Relaxed structures from a DFT study of In on Si's site in SiC (F-43m)

They can include metastable forms, forms that only their symmetry keeps from distorting, and reference structures, such as a clean host or a free molecule. Many lattices were held, and may come from another functional.

A supercell with the defect (32 C, 1 In and 31 Si atoms, charge -1), relaxed in r2SCAN:
64
Lattice="0 8.7081 0 -8.7081 0 0 0 0 8.7081" pbc="T T T"
Si -4.355 0 0
In 0 0 0
Si -6.511 2.198 0.021
Si -4.355 4.355 0
Si 0 4.355 0
Si -2.198 6.511 0.021
C -3.264 1.089 1.088
C -5.422 3.287 1.09
C -1.089 3.264 1.088
C -7.62 5.445 1.088
C -3.287 5.422 1.09
C -5.445 7.62 1.088
C -7.487 1.222 1.222
C -1.222 7.487 1.222
Si -6.511 0.022 2.197
Si -8.687 2.198 2.197
Si -4.352 2.179 2.178
Si -6.53 4.357 2.178
Si -2.179 4.352 2.178
Si -4.357 6.53 2.178
Si -0.022 6.511 2.197
Si -2.198 8.687 2.197
C -5.422 1.091 3.286
C -1.089 1.089 3.264
C -7.618 3.287 3.286
C -3.267 3.267 3.266
C -5.442 5.442 3.266
C -1.091 5.422 3.286
C -7.62 7.62 3.264
C -3.287 7.618 3.286
Si -4.355 0 4.354
Si 0 0 4.354
Si -6.53 2.179 4.356
Si -2.179 2.179 4.351
Si -4.355 4.355 4.354
Si 0 4.355 4.354
Si -6.53 6.53 4.351
Si -2.179 6.53 4.356
C -7.62 1.089 5.444
C -3.287 1.091 5.422
C -5.442 3.267 5.442
C -1.091 3.287 5.422
C -7.618 5.422 5.422
C -3.267 5.442 5.442
C -5.422 7.618 5.422
C -1.089 7.62 5.444
Si -2.198 0.022 6.51
Si -4.357 2.179 6.529
Si -0.022 2.198 6.51
Si -6.53 4.352 6.529
Si -2.179 4.357 6.529
Si -8.687 6.511 6.51
Si -4.352 6.53 6.529
Si -6.511 8.687 6.51
C -1.222 1.222 7.486
C -7.487 7.487 7.486
C -5.445 1.089 7.619
C -7.62 3.264 7.619
C -3.287 3.287 7.617
C -5.422 5.422 7.617
C -1.089 5.445 7.619
C -3.264 7.62 7.619
Si -2.198 2.198 8.687
Si -6.511 6.511 8.687

A supercell with the defect (108 C, 1 In and 107 Si atoms, charge -1), relaxed in r2SCAN:
216
Lattice="0 13.0622 0 -13.0622 0 0 0 0 13.0622" pbc="T T T"
Si -8.712 0 0
Si -4.35 0 0
In 0 0 0
Si -10.861 2.201 0.022
Si -6.531 2.178 0
Si -8.695 4.367 0.002
Si 0 4.35 0
Si -10.884 6.531 0
Si -6.531 6.531 0
Si -2.178 6.531 0
Si -4.367 8.696 0.002
Si 0 8.712 0
Si -6.531 10.884 0
Si -2.201 10.861 0.022
C -7.619 1.09 1.09
C -3.265 1.089 1.089
C -9.765 3.297 1.092
C -5.445 3.269 1.09
C -1.089 3.265 1.089
C -11.973 5.443 1.09
C -3.269 5.445 1.09
C -7.612 5.45 1.091
C -9.794 7.617 1.09
C -5.451 7.612 1.091
C -1.09 7.619 1.09
C -11.973 9.797 1.089
C -7.617 9.794 1.09
C -3.297 9.765 1.092
C -9.797 11.973 1.089
C -5.443 11.972 1.09
C -11.836 1.227 1.226
C -1.227 11.835 1.227
Si -10.861 0.022 2.201
Si -6.531 0 2.178
Si -13.04 2.201 2.201
Si -8.702 2.183 2.183
Si -4.352 2.175 2.175
Si -10.879 4.36 2.183
Si -6.53 4.356 2.179
Si -2.175 4.352 2.175
Si -8.706 6.532 2.179
Si -4.356 6.53 2.179
Si 0 6.531 2.178
Si -10.887 8.71 2.175
Si -6.532 8.706 2.179
Si -2.183 8.703 2.183
Si -8.71 10.887 2.175
Si -4.36 10.879 2.183
Si -0.022 10.861 2.201
Si -2.201 13.041 2.201
C -9.766 1.092 3.297
C -5.445 1.09 3.269
C -1.089 1.089 3.265
C -11.97 3.297 3.297
C -7.614 3.271 3.271
C -3.267 3.266 3.267
C -9.792 5.448 3.271
C -5.443 5.443 3.268
C -1.09 5.445 3.269
C -11.972 7.617 3.269
C -7.619 7.619 3.268
C -3.271 7.614 3.271
C -9.796 9.796 3.267
C -5.448 9.791 3.271
C -1.092 9.765 3.297
C -11.973 11.973 3.265
C -7.617 11.972 3.269
C -3.297 11.97 3.297
Si 0 0 4.35
Si -8.695 0.002 4.367
Si -10.879 2.183 4.36
Si -6.53 2.179 4.356
Si -2.175 2.175 4.352
Si -13.06 4.367 4.367
Si -8.706 4.356 4.356
Si -4.354 4.354 4.354
Si -10.883 6.532 4.356
Si -6.531 6.531 4.355
Si -2.179 6.53 4.356
Si -8.708 8.708 4.354
Si -4.356 8.706 4.356
Si -0.002 8.696 4.367
Si -10.887 10.887 4.352
Si -6.532 10.883 4.356
Si -2.183 10.879 4.36
Si -4.367 13.06 4.367
C -11.973 1.09 5.443
C -3.269 1.09 5.445
C -9.792 3.271 5.448
C -5.443 3.268 5.443
C -1.09 3.269 5.445
C -7.618 5.444 5.444
C -3.268 5.443 5.443
C -9.794 7.619 5.443
C -5.444 7.618 5.444
C -11.972 9.793 5.445
C -7.619 9.794 5.443
C -3.271 9.791 5.448
C -9.794 11.972 5.445
C -1.09 11.972 5.443
C -7.612 1.09 5.451
C -11.972 5.45 5.451
C -1.091 7.612 5.451
C -5.451 11.972 5.451
Si -10.884 0 6.531
Si -6.531 0 6.531
Si -2.178 0 6.531
Si -8.706 2.179 6.532
Si -4.356 2.179 6.53
Si 0 2.178 6.531
Si -10.883 4.356 6.532
Si -6.531 4.355 6.531
Si -2.179 4.356 6.53
Si -8.707 6.531 6.531
Si -4.355 6.531 6.531
Si 0 6.531 6.531
Si -10.883 8.706 6.53
Si -6.531 8.707 6.531
Si -2.179 8.706 6.532
Si -8.706 10.883 6.53
Si -4.356 10.883 6.532
Si 0 10.884 6.531
C -9.794 1.09 7.618
C -5.451 1.09 7.612
C -1.09 1.09 7.619
C -11.972 3.269 7.618
C -7.62 3.268 7.62
C -3.271 3.271 7.614
C -9.794 5.443 7.62
C -5.444 5.444 7.618
C -1.091 5.45 7.612
C -11.972 7.612 7.612
C -7.618 7.618 7.618
C -3.268 7.619 7.619
C -9.792 9.791 7.614
C -5.443 9.794 7.619
C -1.09 9.794 7.617
C -11.973 11.972 7.619
C -7.612 11.972 7.612
C -3.269 11.972 7.617
Si -4.367 0.002 8.695
Si 0 0 8.712
Si -10.887 2.175 8.71
Si -6.532 2.179 8.706
Si -2.183 2.183 8.702
Si -8.708 4.354 8.708
Si -4.356 4.356 8.706
Si -0.002 4.367 8.695
Si -10.883 6.53 8.706
Si -6.531 6.531 8.707
Si -2.179 6.532 8.706
Si -13.06 8.696 8.695
Si -8.706 8.706 8.706
Si -4.354 8.708 8.708
Si -10.879 10.879 8.702
Si -6.53 10.883 8.706
Si -2.175 10.887 8.71
Si -8.695 13.06 8.695
C -11.974 1.089 9.797
C -7.618 1.09 9.794
C -3.297 1.092 9.766
C -9.796 3.266 9.796
C -5.448 3.271 9.792
C -1.092 3.297 9.765
C -11.972 5.445 9.794
C -7.62 5.443 9.794
C -3.271 5.448 9.792
C -9.792 7.614 9.792
C -5.443 7.619 9.794
C -1.09 7.617 9.794
C -11.97 9.765 9.766
C -7.614 9.791 9.792
C -3.267 9.796 9.796
C -9.765 11.97 9.765
C -5.445 11.972 9.794
C -1.089 11.973 9.797
Si -6.531 0 10.884
Si -2.201 0.022 10.861
Si -8.71 2.175 10.887
Si -4.36 2.183 10.879
Si -0.022 2.201 10.861
Si -10.887 4.352 10.887
Si -6.532 4.356 10.883
Si -2.183 4.36 10.879
Si -8.706 6.53 10.883
Si -4.356 6.532 10.883
Si 0 6.531 10.884
Si -10.879 8.702 10.879
Si -6.53 8.706 10.883
Si -2.175 8.71 10.887
Si -13.04 10.861 10.861
Si -8.702 10.879 10.879
Si -4.352 10.887 10.887
Si -10.861 13.04 10.861
C -1.226 1.227 11.836
C -11.836 11.836 11.836
C -9.797 1.089 11.974
C -5.443 1.09 11.973
C -11.974 3.265 11.974
C -7.618 3.269 11.972
C -3.297 3.297 11.97
C -9.794 5.445 11.972
C -1.09 5.443 11.973
C -5.451 5.45 11.972
C -11.973 7.619 11.973
C -7.612 7.612 11.972
C -3.269 7.617 11.972
C -9.766 9.765 11.97
C -5.445 9.793 11.972
C -1.089 9.797 11.973
C -7.619 11.972 11.973
C -3.265 11.973 11.973
Si -2.201 2.201 13.04
Si -10.861 10.861 13.04
Si -4.367 4.367 13.06
Si -8.695 8.696 13.06

A supercell with the defect (32 C, 1 In and 31 Si atoms, charge -1), relaxed in HSE06 with r2SCAN's correction to the forces for the k-mesh:
64
Lattice="0 8.6873 0 -8.6873 0 0 0 0 8.6873" pbc="T T T"
Si -6.493 2.194 0.02
Si -2.192 6.495 0.019
C -3.257 1.085 1.087
C -5.41 3.277 1.089
C -1.087 3.255 1.087
C -7.602 5.43 1.087
C -3.279 5.408 1.089
C -5.432 7.6 1.087
C -7.47 1.217 1.219
C -1.219 7.468 1.219
Si -6.494 0.021 2.192
Si -8.666 2.194 2.192
Si -4.341 2.174 2.172
Si -6.513 4.347 2.172
Si -2.172 4.343 2.172
Si -4.345 6.515 2.172
Si -0.019 6.495 2.192
Si -2.192 8.668 2.192
C -5.41 1.087 3.279
C -1.087 1.085 3.257
C -7.6 3.277 3.279
C -3.259 3.257 3.259
C -5.43 5.428 3.259
C -1.089 5.408 3.279
C -7.602 7.6 3.257
C -3.279 7.599 3.279
Si -8.686 0.001 4.343
Si -4.343 0.001 4.343
Si -6.513 2.174 4.345
Si -2.172 2.174 4.341
Si -8.686 4.345 4.343
Si -4.343 4.345 4.343
Si -6.513 6.515 4.341
Si -2.172 6.515 4.345
C -7.602 1.085 5.432
C -3.279 1.087 5.41
C -5.43 3.258 5.43
C -1.089 3.277 5.41
C -7.6 5.408 5.41
C -3.259 5.428 5.43
C -5.41 7.598 5.41
C -1.087 7.6 5.432
Si -2.192 0.021 6.494
Si -4.345 2.174 6.513
Si -0.02 2.194 6.493
Si -6.513 4.343 6.513
Si -2.172 4.347 6.513
Si -8.666 6.495 6.494
Si -4.341 6.515 6.513
Si -6.493 8.668 6.493
C -1.219 1.217 7.47
C -7.47 7.468 7.47
C -5.432 1.085 7.602
C -7.602 3.255 7.602
C -3.279 3.277 7.6
C -5.41 5.408 7.6
C -1.087 5.43 7.602
C -3.257 7.6 7.602
In -8.686 0.001 8.686
Si -4.343 0.001 8.686
Si -2.192 2.194 8.666
Si -8.686 4.345 8.686
Si -4.343 4.345 8.686
Si -6.494 6.495 8.666

A supercell with the defect (32 C, 1 In and 31 Si atoms, charge -1), relaxed in PBEsol with r2SCAN's correction to the forces for the k-mesh:
64
Lattice="0 8.7165 0 -8.7165 0 0 0 0 8.7165" pbc="T T T"
Si -6.516 2.201 0.018
Si -4.357 4.359 -0.001
Si -2.199 6.517 0.018
C -3.268 1.089 1.091
C -5.429 3.288 1.093
C -1.091 3.266 1.091
C -7.627 5.448 1.091
C -3.29 5.427 1.092
C -5.45 7.625 1.091
C -7.497 1.22 1.221
C -1.222 7.495 1.222
Si -6.515 0.02 2.199
Si -8.697 2.201 2.199
Si -4.356 2.181 2.18
Si -6.535 4.361 2.179
Si -2.179 4.358 2.179
Si -4.359 6.537 2.179
Si -0.018 6.518 2.199
Si -2.199 8.699 2.199
C -5.429 1.091 3.29
C -1.091 1.089 3.268
C -7.626 3.288 3.29
C -3.27 3.268 3.27
C -5.448 5.446 3.27
C -1.092 5.427 3.29
C -7.627 7.626 3.268
C -3.29 7.624 3.29
Si -8.716 0.001 4.357
Si -4.357 0.001 4.357
Si -6.535 2.181 4.359
Si -2.179 2.181 4.356
Si -4.357 4.359 4.357
Si 0.001 4.359 4.357
Si -6.535 6.537 4.356
Si -2.179 6.537 4.359
C -3.29 1.091 5.429
C -5.448 3.268 5.448
C -1.093 3.288 5.429
C -7.626 5.427 5.429
C -3.27 5.446 5.448
C -5.429 7.624 5.429
C -7.627 1.089 5.45
C -1.091 7.625 5.45
Si -2.199 0.02 6.516
Si -4.359 2.181 6.535
Si -0.018 2.201 6.516
Si -6.535 4.358 6.535
Si -2.179 4.361 6.535
Si -8.697 6.517 6.516
Si -4.356 6.537 6.535
Si -6.516 8.699 6.516
C -1.221 1.22 7.497
C -7.497 7.495 7.497
C -5.45 1.089 7.627
C -7.627 3.266 7.627
C -3.29 3.288 7.626
C -5.429 5.427 7.626
C -1.091 5.448 7.627
C -3.268 7.626 7.627
In -8.715 0.001 8.715
Si -4.357 0.001 8.716
Si -2.199 2.201 8.697
Si -8.716 4.359 8.716
Si -6.515 6.517 8.697
